Relaxed structures: Sn6S3Se2Te

In Sn6S3Se2Te, every Sn atom was replaced by Mg, Zn, Ge or Cd. Each began in the structure of Sn6S3Se2Te, and the atoms and the lattice relaxed within its symmetry.

Cd6S3Se2Te (P4/mmm), held on the lattice of Sn6S3Se2Te, relaxed in PBE (VASP):
{"group": "P4/mmm", "cell": {"a": 4.288, "c": 17.862}, "sites": [["Cd", "1a", 0, 0, 0], ["Cd", "1d", 0.5, 0.5, 0.5], ["Cd", "2g", 0, 0, 0.3403], ["Cd", "2h", 0.5, 0.5, 0.1857], ["S", "1b", 0, 0, 0.5], ["S", "2g", 0, 0, 0.1869], ["Se", "2h", 0.5, 0.5, 0.3427], ["Te", "1c", 0.5, 0.5, 0]]}
